Relaxed structures: AgCd2TlS4

In AgCd2TlS4, a fraction x of the Cd atoms was replaced by Zn. Every composition used one cell of 8 atoms with 2 of these sites, and the atoms and the lattice relaxed.

AgCd2TlS4 (I-42m), relaxed in SOGGA (VASP):
{"group": "I-42m", "cell": {"a": 5.83, "c": 11.553}, "sites": [["Ag", "2b", 0, 0, 0.5], ["Cd", "4d", 0, 0.5, 0.25], ["S", "8i", 0.2462, 0.2462, 0.6246], ["Tl", "2a", 0, 0, 0]]}

AgCd2TlS4 (I-42m), relaxed in HSE06 (VASP):
{"group": "I-42m", "cell": {"a": 5.929, "c": 11.676}, "sites": [["Ag", "2b", 0, 0, 0.5], ["Cd", "4d", 0, 0.5, 0.25], ["S", "8i", 0.2476, 0.2476, 0.1251], ["Tl", "2a", 0, 0, 0]]}

AgCd2TlS4 (I-42m), relaxed in WC (SIESTA):
{"group": "I-42m", "cell": {"a": 5.886, "c": 11.681}, "sites": [["Ag", "2b", 0, 0, 0.5], ["Cd", "4d", 0, 0.5, 0.25], ["S", "8i", 0.2455, 0.2455, 0.6255], ["Tl", "2a", 0, 0, 0]]}

AgZnCdTlS4 (I-4), relaxed in SOGGA (VASP):
{"group": "I-4", "cell": {"a": 5.707, "c": 11.302}, "sites": [["Ag", "2b", 0, 0, 0.5], ["Cd", "2c", 0, 0.5, 0.25], ["S", "8g", 0.2306, 0.2609, 0.6314], ["Tl", "2a", 0, 0, 0], ["Zn", "2d", 0, 0.5, 0.75]]}

AgZnCdTlS4 (I-4), relaxed in r2SCAN (GPAW):
{"group": "I-4", "cell": {"a": 5.781, "c": 11.416}, "sites": [["Ag", "2b", 0, 0, 0.5], ["Cd", "2c", 0, 0.5, 0.25], ["S", "8g", 0.2339, 0.2651, 0.6327], ["Tl", "2a", 0, 0, 0], ["Zn", "2d", 0, 0.5, 0.75]]}

AgZnCdTlS4 (I-4), relaxed in HSE06 (VASP):
{"group": "I-4", "cell": {"a": 5.801, "c": 11.445}, "sites": [["Ag", "2b", 0, 0, 0.5], ["Cd", "2c", 0, 0.5, 0.25], ["S", "8g", 0.2341, 0.7374, 0.8685], ["Tl", "2a", 0, 0, 0], ["Zn", "2d", 0, 0.5, 0.75]]}

AgZnCdTlS4 (I-4), relaxed in WC (SIESTA):
{"group": "I-4", "cell": {"a": 5.767, "c": 11.449}, "sites": [["Ag", "2b", 0, 0, 0.5], ["Cd", "2c", 0, 0.5, 0.25], ["S", "8g", 0.2313, 0.2589, 0.6317], ["Tl", "2a", 0, 0, 0], ["Zn", "2d", 0, 0.5, 0.75]]}

AgZn2TlS4 (I-42m), relaxed in HSE06 (VASP):
{"group": "I-42m", "cell": {"a": 5.639, "c": 11.386}, "sites": [["Ag", "2b", 0, 0, 0.5], ["S", "8i", 0.2493, 0.2493, 0.1376], ["Tl", "2a", 0, 0, 0], ["Zn", "4d", 0, 0.5, 0.25]]}
